Relaxed structures from a DFT study of P on Ta's site in Ta3N5 (Cmcm)

They can include metastable forms and reference structures, such as a clean host or a free molecule. Learned potentials proposed many of the starting structures, and made any amorphous part.

A periodic cell (N50PTa29, charge +1, atomic moments summing to 0.7 μB), relaxed in r2SCAN:
80
Lattice="0 -10.2616 0 0 0 10.2984 -9.6807 -5.1308 0" pbc="T T T"
Ta -7.718 -11.624 0.631
Ta -3.883 -11.636 0.594
Ta -9.679 -6.489 0.613
Ta -5.79 -6.511 0.597
Ta -1.95 -6.497 0.634
N -9.679 -12.205 0.779
N -5.801 -12.239 0.765
N -7.742 -7.098 0.755
N -3.878 -7.114 0.758
N -1.94 -1.967 0.758
N -7.733 -9.759 1.222
N -3.875 -9.79 1.212
N -5.808 -4.661 1.211
N -1.953 -4.631 1.223
N -0.003 -9.796 1.289
Ta -0.012 -8.233 2.543
N -7.737 -12.7 2.561
Ta -3.861 -8.279 2.58
Ta -7.729 -8.233 2.561
N -5.787 -7.576 2.585
N -1.952 -7.572 2.556
Ta -5.841 -3.144 2.577
Ta -1.968 -3.101 2.562
N -3.898 -2.444 2.588
N -0.001 -2.399 2.598
N -7.745 -9.766 3.916
N -3.835 -9.816 3.922
N -5.835 -4.682 3.92
N -1.916 -4.633 3.917
N -9.665 -14.814 4.074
N -0.004 -6.908 4.209
N -3.823 -7.172 4.446
N -7.719 -7.112 4.397
N -1.96 -1.985 4.398
N -5.861 -12.301 4.45
Ta -3.899 -11.663 4.515
Ta -7.767 -11.597 4.523
Ta -9.674 -6.552 4.486
Ta -5.775 -6.52 4.523
Ta -1.911 -6.463 4.526
P -9.664 -14.303 5.64
Ta -7.736 -8.871 5.785
Ta -3.83 -8.91 5.786
Ta -5.886 -3.783 5.786
Ta -1.961 -3.743 5.792
N -8.154 -13.508 5.911
N -5.763 -8.377 5.91
N -1.481 -8.364 5.914
N -9.68 -8.193 5.877
N -3.921 -3.239 5.902
N -3.848 -10.771 6.36
N -7.764 -10.748 6.357
N -5.839 -5.643 6.362
N -1.944 -5.621 6.359
N -9.68 -5.517 6.35
N -5.88 -13.007 7.644
N -3.792 -7.882 7.643
Ta -3.899 -12.305 7.703
N -7.735 -7.796 7.694
Ta -5.769 -7.179 7.716
Ta -9.675 -7.048 7.708
N -1.941 -2.664 7.688
Ta -7.813 -12.248 7.751
Ta -1.842 -7.119 7.757
N -9.671 -12.763 8.018
N -3.899 -10.761 9.053
N -7.734 -10.726 9.084
N -9.677 -5.573 9.09
N -5.775 -5.63 9.055
N -1.933 -5.596 9.085
N -5.794 -8.292 9.501
N -3.883 -3.162 9.503
N 0 -3.124 9.495
N -7.72 -13.418 9.586
N -1.953 -8.292 9.577
Ta -7.753 -8.875 9.669
Ta -3.861 -8.91 9.671
Ta 0.001 -8.843 9.712
Ta -5.821 -3.779 9.675
Ta -1.937 -3.746 9.675

A periodic cell (N50PTa29, charge +3, atomic moments summing to 0.7 μB), relaxed in r2SCAN:
80
Lattice="0 -10.2616 0 0 0 10.2984 -9.6807 -5.1308 0" pbc="T T T"
Ta -7.778 -11.621 0.611
Ta -3.924 -11.642 0.597
Ta -9.671 -6.534 0.626
Ta -5.794 -6.503 0.605
N -5.854 -12.248 0.735
Ta -1.967 -6.476 0.662
N -1.96 -1.96 0.732
N -7.735 -7.115 0.75
N -3.88 -7.103 0.757
N -0.03 -7.093 0.801
N -7.727 -9.78 1.208
N -3.875 -9.784 1.203
N -5.846 -4.648 1.197
N -1.936 -4.612 1.224
N -0.036 -9.795 1.304
Ta -1.994 -3.063 2.544
N -7.762 -12.717 2.568
Ta -3.883 -8.292 2.588
Ta -7.727 -8.247 2.557
Ta -0.026 -8.203 2.64
N -5.787 -7.568 2.573
N -1.98 -7.547 2.556
Ta -5.847 -3.124 2.57
N -3.913 -2.412 2.556
N -0.006 -2.381 2.575
N -7.77 -9.788 3.897
N -3.916 -9.812 3.907
N -5.772 -4.684 3.895
N -1.98 -4.579 3.882
N -9.637 -14.81 4.167
N -0.047 -6.967 4.278
N -5.856 -12.299 4.421
N -7.724 -7.142 4.368
Ta -1.916 -6.375 4.388
N -1.963 -1.979 4.398
Ta -7.804 -11.623 4.477
Ta -3.916 -11.645 4.528
N -3.813 -7.205 4.497
Ta -5.797 -6.512 4.491
Ta -0.001 -1.453 4.486
P -9.246 -14.43 5.714
Ta -7.834 -8.928 5.753
Ta -4.088 -8.886 5.771
Ta -5.822 -3.798 5.754
Ta -1.98 -3.727 5.799
N -7.864 -13.578 5.927
N -5.882 -8.416 5.893
N -3.897 -3.195 5.915
N -0.034 -3.078 5.866
N -7.809 -10.786 6.329
N -5.839 -5.668 6.33
N -1.958 -5.657 6.278
N -3.861 -10.756 6.358
N -9.358 -5.641 6.356
N -0.718 -8.36 6.566
N -3.834 -7.829 7.567
N -0.1 -7.644 7.558
N -5.845 -12.937 7.66
Ta -7.717 -12.253 7.722
Ta -3.884 -12.253 7.705
N -7.749 -7.852 7.703
Ta -9.656 -7.083 7.743
Ta -5.834 -7.133 7.742
N -1.933 -2.671 7.706
Ta -2.027 -6.948 7.804
N -5.816 -5.616 9.049
N -7.787 -10.746 9.059
N -3.883 -10.737 9.06
N -2.049 -5.552 9.101
N -0.039 -0.451 9.09
N -7.827 -13.432 9.471
N -9.68 -8.259 9.535
N -5.783 -8.294 9.498
N -1.933 -8.256 9.512
N -3.918 -3.155 9.513
Ta -7.74 -8.886 9.663
Ta -3.854 -8.905 9.697
Ta -5.857 -3.757 9.678
Ta -1.968 -3.675 9.7
Ta -0.052 -8.913 9.833

A periodic cell (N100PTa59), relaxed in r2SCAN:
160
Lattice="5.8084 -5.1308 10.2984 5.8084 -5.1308 -10.2984 13.553 5.1308 0" pbc="T T T"
Ta 15.487 -1.365 -9.688
N 13.551 -1.965 -9.529
N 5.799 -4.657 -9.052
Ta 9.657 -3.123 -7.715
Ta 13.532 -3.105 -7.713
N 11.595 -2.413 -7.708
N 15.475 -2.437 -7.719
N 9.623 -4.659 -6.371
N 13.531 -4.647 -6.368
N 15.54 0.468 -6.374
N 5.81 -4.532 -6.23
N 9.617 -2.024 -5.857
N 13.526 -1.966 -5.884
N 17.409 -1.966 -5.926
N 21.303 -1.971 -5.924
Ta 9.676 -6.496 -5.761
Ta 7.678 -1.351 -5.778
Ta 11.567 -1.392 -5.766
Ta 15.476 -1.372 -5.766
Ta 19.356 -1.402 -5.815
P 5.809 -4.022 -4.647
Ta 9.571 -3.761 -4.508
Ta 13.519 -3.763 -4.522
Ta 17.42 -3.742 -4.528
Ta 15.593 1.368 -4.512
N 4.289 -3.236 -4.378
N 7.334 -3.236 -4.378
N 11.546 -3.224 -4.395
N 15.483 -3.178 -4.385
N 19.358 -3.043 -4.431
N 13.621 1.894 -4.39
N 19.361 -0.385 -3.957
N 9.619 -5.616 -3.921
N 13.544 -5.612 -3.916
N 7.751 -0.494 -3.935
N 11.593 -0.506 -3.924
N 15.546 -0.487 -3.924
N 11.611 -7.838 -2.564
Ta 9.67 -7.152 -2.564
Ta 13.552 -7.15 -2.565
N 9.605 -2.744 -2.634
N 13.526 -2.688 -2.593
N 17.436 -2.667 -2.585
N 21.276 -2.673 -2.582
Ta 11.575 -2.047 -2.593
Ta 15.491 -2.023 -2.578
Ta 19.359 -1.908 -2.58
N 11.65 2.434 -2.589
N 15.567 2.382 -2.634
Ta 13.603 3.079 -2.588
Ta 3.961 -1.991 -2.549
Ta 7.668 -1.985 -2.549
N 5.813 -2.493 -2.278
N 9.671 -5.617 -1.225
N 13.552 -5.606 -1.228
N 17.433 -5.601 -1.224
N 21.293 -5.61 -1.226
N 3.867 -0.47 -1.203
N 7.761 -0.467 -1.2
N 11.596 -0.489 -1.237
N 15.498 -0.492 -1.224
N 19.363 -0.439 -1.207
N 9.67 -8.303 -0.765
N 13.553 -8.291 -0.758
N 11.598 -3.154 -0.779
N 15.486 -3.165 -0.774
N 19.355 -3.123 -0.786
N 9.697 1.973 -0.768
N 13.577 1.97 -0.777
N 3.857 -3.156 -0.707
N 7.767 -3.151 -0.703
Ta 11.616 -8.9 -0.616
Ta 9.665 -3.772 -0.602
Ta 13.543 -3.757 -0.621
Ta 21.279 -3.751 -0.625
Ta 5.814 -3.709 -0.581
Ta 17.438 -3.747 -0.622
Ta 7.752 1.378 -0.605
Ta 11.632 1.363 -0.632
Ta 15.51 1.355 -0.609
Ta 9.67 -6.504 0.623
Ta 13.558 -6.494 0.62
Ta 17.423 -6.487 0.616
Ta 3.868 -1.365 0.636
Ta 7.757 -1.362 0.643
Ta 11.618 -1.367 0.61
Ta 15.492 -1.378 0.618
Ta 19.365 -1.354 0.625
Ta 13.555 3.767 0.611
N 11.614 -7.096 0.74
N 15.496 -7.091 0.751
N 9.692 -1.963 0.783
N 13.555 -1.973 0.758
N 17.431 -1.97 0.77
N 21.287 -1.972 0.751
N 5.813 -1.948 0.799
N 11.618 3.161 0.76
N 15.485 3.161 0.781
N 9.688 -4.649 1.231
N 13.542 -4.638 1.223
N 17.442 -4.635 1.225
N 21.278 -4.647 1.219
N 3.874 0.491 1.236
N 7.748 0.498 1.241
N 11.637 0.486 1.216
N 15.486 0.474 1.227
N 5.813 -4.649 1.268
N 9.658 -7.577 2.537
N 13.571 -7.568 2.535
Ta 11.612 -8.202 2.553
Ta 5.816 -3.122 2.592
Ta 9.688 -3.106 2.592
Ta 13.559 -3.107 2.585
Ta 17.436 -3.112 2.586
Ta 21.311 -3.133 2.581
N 3.876 -2.448 2.584
N 7.752 -2.423 2.593
N 11.628 -2.42 2.588
N 15.504 -2.422 2.588
N 19.38 -2.422 2.594
Ta 11.597 2.018 2.568
Ta 15.5 2.013 2.576
N 13.548 2.721 2.589
N 5.846 -4.668 3.949
N 17.402 -4.664 3.927
N 9.652 -4.63 3.933
N 13.591 -4.63 3.927
N 11.619 0.489 3.925
N 15.491 0.483 3.931
N 11.616 -6.876 4.127
N 5.803 -1.978 4.412
N 9.687 -1.964 4.409
N 13.568 -1.968 4.405
N 17.458 -1.98 4.418
N 21.361 -2.029 4.442
Ta 9.746 -6.484 4.524
Ta 7.74 -1.367 4.542
Ta 11.629 -1.36 4.539
Ta 15.509 -1.369 4.542
Ta 19.41 -1.397 4.54
Ta 5.815 -3.78 5.782
Ta 9.684 -3.757 5.778
Ta 13.572 -3.755 5.775
Ta 17.455 -3.778 5.771
Ta 15.489 1.383 5.773
N 3.867 -3.181 5.921
N 7.744 -3.161 5.924
N 11.626 -3.158 5.921
N 15.512 -3.16 5.918
N 9.682 -5.628 6.366
N 11.658 -0.463 6.38
N 15.472 -0.47 6.381
N 19.392 -0.512 6.385
N 9.686 -2.691 7.728
N 13.567 -2.693 7.724
Ta 11.631 -2.011 7.727
Ta 15.507 -2.017 7.723
N 19.391 -0.491 9.071
N 11.626 -3.149 9.536
Ta 9.687 -3.751 9.689

A periodic cell (N100PTa59, charge +2), relaxed in r2SCAN:
160
Lattice="5.8084 -5.1308 10.2984 5.8084 -5.1308 -10.2984 13.553 5.1308 0" pbc="T T T"
Ta 15.496 -1.372 -9.672
N 13.558 -1.967 -9.531
N 5.797 -4.658 -8.995
Ta 9.67 -3.12 -7.698
Ta 13.548 -3.11 -7.712
N 11.61 -2.422 -7.714
N 15.491 -2.442 -7.721
N 9.675 -4.668 -6.369
N 13.553 -4.651 -6.37
N 15.475 0.467 -6.365
N 5.8 -4.509 -6.085
N 9.648 -2.018 -5.872
N 13.545 -1.972 -5.895
N 21.328 -1.991 -5.947
N 17.433 -1.948 -5.922
Ta 9.691 -6.514 -5.764
Ta 11.59 -1.401 -5.773
Ta 15.492 -1.371 -5.751
Ta 19.373 -1.43 -5.799
Ta 7.703 -1.338 -5.798
P 6.176 -4.129 -4.525
Ta 9.658 -3.782 -4.526
Ta 13.551 -3.763 -4.521
Ta 17.429 -3.751 -4.521
Ta 15.285 1.391 -4.507
N 7.589 -3.287 -4.366
N 11.602 -3.193 -4.391
N 15.501 -3.172 -4.386
N 19.375 -3.076 -4.441
N 13.485 1.86 -4.383
N 7.775 -0.499 -3.955
N 9.681 -5.63 -3.923
N 13.547 -5.617 -3.916
N 11.562 -0.505 -3.927
N 15.516 -0.484 -3.92
N 19.728 -0.513 -3.943
N 5.04 -3.258 -3.674
N 15.55 2.435 -2.714
N 11.615 -7.86 -2.556
Ta 9.687 -7.161 -2.565
Ta 13.543 -7.144 -2.558
N 9.651 -2.696 -2.628
N 13.557 -2.695 -2.583
N 17.458 -2.679 -2.585
N 21.313 -2.743 -2.569
N 5.78 -2.579 -2.575
Ta 7.758 -1.976 -2.563
Ta 11.618 -2.032 -2.586
Ta 15.513 -2.012 -2.584
Ta 19.411 -1.976 -2.573
N 11.626 2.471 -2.582
Ta 3.851 -1.87 -2.54
Ta 13.539 3.144 -2.533
N 9.669 -5.613 -1.23
N 13.549 -5.612 -1.216
N 17.428 -5.604 -1.218
N 21.295 -5.611 -1.213
N 7.713 -0.464 -1.232
N 11.638 -0.476 -1.241
N 15.519 -0.485 -1.226
N 19.329 -0.466 -1.229
N 3.876 -0.449 -1.204
N 11.6 -3.163 -0.784
N 15.5 -3.163 -0.765
N 3.867 -3.142 -0.757
N 7.72 -3.145 -0.781
N 19.377 -3.136 -0.762
N 9.693 1.964 -0.765
N 13.592 1.977 -0.787
N 9.688 -8.287 -0.739
N 13.548 -8.284 -0.738
Ta 11.62 -8.878 -0.561
Ta 5.787 -3.763 -0.586
Ta 9.66 -3.759 -0.628
Ta 13.551 -3.753 -0.627
Ta 17.441 -3.751 -0.622
Ta 21.303 -3.757 -0.606
Ta 15.522 1.346 -0.597
Ta 7.744 1.389 -0.61
Ta 11.635 1.372 -0.629
Ta 9.668 -6.489 0.612
Ta 13.546 -6.487 0.633
Ta 17.431 -6.486 0.63
Ta 3.874 -1.367 0.648
Ta 7.734 -1.352 0.614
Ta 11.627 -1.36 0.599
Ta 15.501 -1.389 0.61
Ta 19.374 -1.382 0.62
N 13.56 -1.97 0.747
N 9.678 -1.95 0.731
Ta 13.562 3.77 0.651
N 11.609 -7.097 0.791
N 15.49 -7.095 0.772
N 5.809 -1.969 0.762
N 17.44 -1.976 0.777
N 21.298 -1.977 0.765
N 11.63 3.157 0.759
N 15.495 3.163 0.778
N 5.826 -4.651 1.231
N 21.312 -4.654 1.239
N 9.665 -4.624 1.211
N 13.539 -4.635 1.224
N 17.454 -4.637 1.229
N 3.872 0.487 1.24
N 7.743 0.492 1.228
N 11.637 0.486 1.213
N 15.507 0.475 1.213
Ta 9.68 -3.06 2.533
Ta 11.61 -8.202 2.629
N 9.651 -7.557 2.567
N 13.56 -7.583 2.57
Ta 21.31 -3.152 2.601
Ta 5.83 -3.113 2.572
Ta 13.551 -3.097 2.57
Ta 17.428 -3.111 2.584
N 3.894 -2.445 2.562
N 7.749 -2.391 2.567
N 11.618 -2.396 2.566
N 15.498 -2.424 2.582
N 19.388 -2.418 2.604
Ta 11.603 2.012 2.567
Ta 15.51 2.011 2.57
N 13.563 2.712 2.59
N 5.867 -4.666 3.921
N 17.367 -4.663 3.924
N 9.624 -4.586 3.884
N 13.579 -4.628 3.916
N 11.614 0.491 3.926
N 15.499 0.477 3.916
N 11.602 -6.892 4.217
Ta 9.722 -6.38 4.401
N 5.817 -2.005 4.398
N 9.682 -1.993 4.409
N 13.551 -1.973 4.395
N 17.442 -1.966 4.411
N 21.369 -2.062 4.519
Ta 7.742 -1.365 4.54
Ta 11.623 -1.356 4.532
Ta 15.492 -1.36 4.53
Ta 19.379 -1.364 4.509
Ta 5.819 -3.775 5.785
Ta 13.542 -3.755 5.768
Ta 17.331 -3.802 5.754
Ta 9.671 -3.72 5.794
Ta 15.506 1.372 5.764
N 3.883 -3.179 5.913
N 7.741 -3.16 5.928
N 11.612 -3.155 5.921
N 15.464 -3.145 5.923
N 9.666 -5.648 6.29
N 11.647 -0.469 6.378
N 15.467 -0.473 6.375
N 19.361 -0.519 6.364
N 9.675 -2.707 7.726
N 13.549 -2.692 7.731
Ta 11.624 -2.005 7.734
Ta 15.484 -1.997 7.739
N 19.377 -0.473 9.1
N 11.616 -3.144 9.545
Ta 9.684 -3.715 9.725

A periodic cell (N100PTa59, charge +4), relaxed in r2SCAN:
160
Lattice="5.8084 -5.1308 10.2984 5.8084 -5.1308 -10.2984 13.553 5.1308 0" pbc="T T T"
Ta 15.5 -1.382 -9.686
N 13.557 -1.977 -9.53
N 5.845 -4.667 -9.08
Ta 9.663 -3.12 -7.715
Ta 13.55 -3.117 -7.709
N 11.593 -2.437 -7.705
N 15.495 -2.445 -7.727
N 9.706 -4.657 -6.365
N 13.571 -4.665 -6.373
N 15.469 0.471 -6.38
N 5.492 -4.504 -6.302
N 9.623 -1.995 -5.861
N 13.545 -1.979 -5.9
N 17.424 -1.966 -5.916
N 21.296 -1.928 -5.93
Ta 9.683 -6.518 -5.77
N 5.73 -2.205 -5.848
Ta 7.721 -1.426 -5.773
Ta 11.606 -1.396 -5.77
Ta 15.496 -1.375 -5.763
Ta 19.338 -1.323 -5.793
N 5.243 -3.484 -5.312
Ta 9.711 -3.807 -4.531
Ta 13.566 -3.776 -4.528
Ta 17.433 -3.741 -4.531
Ta 15.289 1.375 -4.544
N 11.619 -3.186 -4.38
N 15.504 -3.168 -4.39
N 19.358 -2.991 -4.431
N 13.491 1.857 -4.391
N 7.685 -3.329 -4.299
N 9.711 -5.633 -3.925
N 13.566 -5.634 -3.928
P 6.209 -3.905 -3.946
N 7.713 -0.542 -3.948
N 11.574 -0.501 -3.931
N 15.535 -0.476 -3.927
N 19.535 -0.36 -3.902
N 15.625 2.463 -2.751
N 5.736 -2.901 -2.73
N 11.617 -7.86 -2.583
Ta 9.669 -7.166 -2.58
Ta 13.569 -7.162 -2.587
N 13.57 -2.699 -2.581
N 17.446 -2.692 -2.578
N 21.285 -2.708 -2.579
N 9.675 -2.635 -2.591
Ta 11.65 -2.011 -2.572
Ta 15.515 -2.006 -2.581
N 11.626 2.478 -2.598
Ta 13.539 3.129 -2.569
Ta 7.821 -1.986 -2.526
Ta 19.373 -1.971 -2.546
Ta 3.879 -1.888 -2.469
N 9.646 -5.604 -1.254
N 13.574 -5.618 -1.239
N 17.418 -5.617 -1.219
N 21.278 -5.62 -1.226
N 3.881 -0.474 -1.199
N 7.731 -0.475 -1.223
N 11.66 -0.475 -1.233
N 15.529 -0.483 -1.22
N 19.327 -0.478 -1.201
N 9.679 -8.298 -0.775
N 13.557 -8.301 -0.774
N 7.711 -3.161 -0.791
N 11.609 -3.168 -0.782
N 15.496 -3.155 -0.76
N 19.363 -3.145 -0.773
N 9.695 1.961 -0.777
N 13.611 1.977 -0.811
Ta 11.624 -8.885 -0.671
N 3.894 -3.139 -0.73
Ta 9.677 -3.76 -0.623
Ta 13.558 -3.759 -0.637
Ta 17.427 -3.764 -0.621
Ta 21.294 -3.768 -0.63
Ta 15.532 1.336 -0.575
Ta 7.746 1.39 -0.613
Ta 11.633 1.375 -0.631
Ta 5.801 -3.785 -0.534
Ta 9.649 -6.49 0.577
Ta 13.556 -6.485 0.592
Ta 17.436 -6.495 0.624
Ta 7.74 -1.35 0.634
Ta 11.631 -1.36 0.61
Ta 15.492 -1.393 0.625
Ta 19.361 -1.398 0.634
Ta 13.567 3.735 0.602
N 11.606 -7.093 0.699
N 9.679 -1.958 0.739
N 21.291 -1.986 0.748
Ta 3.873 -1.381 0.692
N 11.635 3.151 0.742
N 15.486 -7.117 0.759
N 5.812 -1.972 0.786
N 13.556 -1.987 0.76
N 17.43 -1.985 0.784
N 15.494 3.159 0.777
N 13.547 -4.656 1.214
N 17.442 -4.651 1.228
N 21.328 -4.657 1.219
N 9.668 -4.637 1.201
N 3.856 0.486 1.238
N 7.741 0.487 1.229
N 11.645 0.491 1.211
N 15.493 0.482 1.225
N 5.828 -4.667 1.252
Ta 11.613 -8.261 2.419
N 9.676 -7.526 2.527
Ta 9.686 -3.085 2.533
N 13.521 -7.559 2.57
Ta 21.311 -3.157 2.564
Ta 5.832 -3.11 2.591
Ta 13.534 -3.135 2.567
Ta 17.413 -3.126 2.582
N 3.878 -2.437 2.58
N 7.756 -2.416 2.574
N 11.616 -2.42 2.564
N 15.481 -2.448 2.582
N 19.388 -2.445 2.601
Ta 11.61 2.017 2.575
Ta 15.476 2.033 2.596
N 13.55 2.782 2.595
N 5.837 -4.668 3.912
N 13.447 -4.718 3.911
N 17.366 -4.67 3.922
N 9.66 -4.647 3.874
N 11.63 0.484 3.92
N 15.446 0.497 3.92
Ta 9.66 -6.448 4.377
N 5.821 -2.011 4.404
N 9.691 -2.043 4.419
N 13.542 -2.016 4.39
N 17.42 -1.964 4.403
N 21.354 -2.038 4.49
Ta 7.758 -1.384 4.535
Ta 11.625 -1.365 4.533
Ta 15.466 -1.358 4.526
Ta 19.348 -1.364 4.493
Ta 5.814 -3.778 5.774
Ta 9.693 -3.785 5.788
Ta 13.518 -3.8 5.759
Ta 17.326 -3.799 5.752
Ta 15.473 1.397 5.764
N 3.861 -3.176 5.901
N 7.755 -3.208 5.918
N 11.61 -3.183 5.917
N 15.445 -3.166 5.909
N 9.769 -5.755 6.278
N 19.353 -0.525 6.343
N 11.658 -0.477 6.369
N 15.434 -0.465 6.363
N 9.689 -2.742 7.713
N 13.544 -2.714 7.722
Ta 11.628 -2.009 7.722
Ta 15.472 -2 7.717
N 19.371 -0.49 9.056
N 11.618 -3.158 9.542
Ta 9.687 -3.712 9.718

A periodic cell (N100PTa59, charge -2), relaxed in r2SCAN:
160
Lattice="5.8084 -5.1308 10.2984 5.8084 -5.1308 -10.2984 13.553 5.1308 0" pbc="T T T"
Ta 15.484 -1.361 -9.679
N 13.553 -1.963 -9.529
N 5.791 -4.653 -9.036
Ta 9.685 -3.11 -7.717
Ta 13.555 -3.102 -7.715
N 11.621 -2.414 -7.718
N 15.49 -2.426 -7.716
N 9.698 -4.659 -6.377
N 13.552 -4.639 -6.37
N 15.472 0.498 -6.383
N 6.01 -4.586 -6.257
N 9.675 -1.995 -5.889
N 13.558 -1.958 -5.901
N 21.336 -2.006 -5.932
N 17.446 -1.931 -5.915
Ta 9.698 -6.506 -5.77
Ta 7.71 -1.382 -5.774
Ta 11.608 -1.374 -5.761
Ta 19.408 -1.381 -5.793
Ta 15.498 -1.334 -5.756
P 6.145 -4.039 -4.606
Ta 9.684 -3.773 -4.527
Ta 13.565 -3.752 -4.524
Ta 17.444 -3.742 -4.524
Ta 15.502 1.426 -4.523
N 7.687 -3.258 -4.391
N 11.627 -3.163 -4.39
N 15.503 -3.156 -4.39
N 3.789 -3.052 -4.376
N 19.378 -3.147 -4.414
N 13.531 1.992 -4.384
N 19.662 -0.486 -3.974
N 9.695 -5.629 -3.925
N 13.558 -5.608 -3.92
N 7.754 -0.508 -3.931
N 11.607 -0.482 -3.92
N 15.52 -0.464 -3.925
N 11.623 -7.836 -2.56
Ta 9.694 -7.154 -2.57
Ta 13.563 -7.147 -2.567
N 9.684 -2.728 -2.591
N 13.56 -2.692 -2.578
N 21.31 -2.714 -2.576
N 17.454 -2.648 -2.592
Ta 3.888 -2.041 -2.629
Ta 7.705 -2.029 -2.569
Ta 11.61 -2.027 -2.579
Ta 15.507 -1.991 -2.589
Ta 19.409 -1.938 -2.603
N 11.603 2.421 -2.565
Ta 13.547 3.112 -2.563
N 15.446 2.42 -2.537
N 5.811 -2.572 -2.429
N 9.687 -5.621 -1.223
N 13.561 -5.606 -1.225
N 17.443 -5.599 -1.23
N 21.297 -5.611 -1.227
N 3.848 -0.469 -1.213
N 7.754 -0.478 -1.217
N 11.607 -0.484 -1.224
N 15.47 -0.473 -1.226
N 19.337 -0.45 -1.234
N 11.626 -3.158 -0.762
N 15.503 -3.155 -0.776
N 19.37 -3.136 -0.781
N 9.683 -8.295 -0.748
N 13.554 -8.283 -0.748
Ta 5.797 -3.704 -0.655
N 3.85 -3.159 -0.749
N 7.767 -3.163 -0.742
N 9.674 1.978 -0.749
N 13.53 1.978 -0.735
Ta 11.617 -8.889 -0.588
Ta 9.687 -3.766 -0.624
Ta 13.565 -3.752 -0.625
Ta 21.289 -3.753 -0.623
Ta 17.446 -3.74 -0.635
Ta 7.743 1.362 -0.611
Ta 11.608 1.365 -0.612
Ta 15.479 1.384 -0.627
Ta 9.683 -6.501 0.635
Ta 13.561 -6.496 0.623
Ta 17.428 -6.487 0.612
Ta 3.872 -1.357 0.599
Ta 7.759 -1.368 0.621
Ta 11.615 -1.37 0.621
Ta 15.488 -1.363 0.61
Ta 19.359 -1.34 0.607
Ta 13.548 3.765 0.629
N 17.424 -1.957 0.749
N 11.623 -7.09 0.77
N 15.5 -7.084 0.766
N 5.815 -1.957 0.755
N 9.69 -1.975 0.765
N 13.555 -1.97 0.758
N 21.291 -1.957 0.753
N 11.609 3.169 0.774
N 15.487 3.168 0.766
N 5.821 -4.637 1.231
N 9.695 -4.65 1.227
N 13.563 -4.641 1.223
N 17.438 -4.631 1.213
N 21.277 -4.641 1.22
N 3.881 0.492 1.233
N 7.753 0.487 1.236
N 11.61 0.484 1.234
N 15.484 0.48 1.226
Ta 11.625 -8.221 2.608
N 9.669 -7.588 2.566
N 13.576 -7.555 2.56
Ta 5.814 -3.121 2.562
Ta 9.682 -3.131 2.596
Ta 13.553 -3.116 2.578
Ta 17.423 -3.109 2.568
Ta 21.285 -3.101 2.574
N 3.887 -2.443 2.564
N 7.753 -2.427 2.577
N 11.621 -2.427 2.579
N 15.487 -2.427 2.569
N 19.343 -2.415 2.562
Ta 11.611 2.029 2.581
Ta 15.506 2.012 2.563
N 13.563 2.696 2.574
N 13.564 -4.65 3.925
N 17.416 -4.65 3.921
N 5.803 -4.646 3.932
N 9.653 -4.643 3.94
N 11.625 0.499 3.93
N 15.495 0.47 3.918
N 11.618 -7.005 4.287
N 5.819 -1.969 4.39
N 13.553 -1.976 4.392
N 17.416 -1.973 4.386
N 21.273 -1.954 4.357
N 9.687 -1.942 4.388
Ta 7.749 -1.361 4.535
Ta 11.62 -1.358 4.536
Ta 15.487 -1.372 4.534
Ta 19.355 -1.37 4.537
Ta 9.705 -6.561 4.591
Ta 9.684 -3.769 5.744
Ta 5.818 -3.767 5.77
Ta 13.554 -3.777 5.768
Ta 17.422 -3.763 5.764
Ta 15.498 1.365 5.761
N 3.883 -3.175 5.917
N 7.752 -3.154 5.918
N 15.484 -3.167 5.914
N 11.621 -3.148 5.912
N 9.716 -5.585 6.403
N 11.638 -0.467 6.378
N 15.488 -0.488 6.376
N 19.37 -0.478 6.388
N 9.685 -2.675 7.735
N 13.553 -2.711 7.726
Ta 11.621 -2.013 7.726
Ta 15.487 -2.021 7.728
N 19.36 -0.475 9.089
N 11.621 -3.146 9.542
Ta 9.683 -3.766 9.679
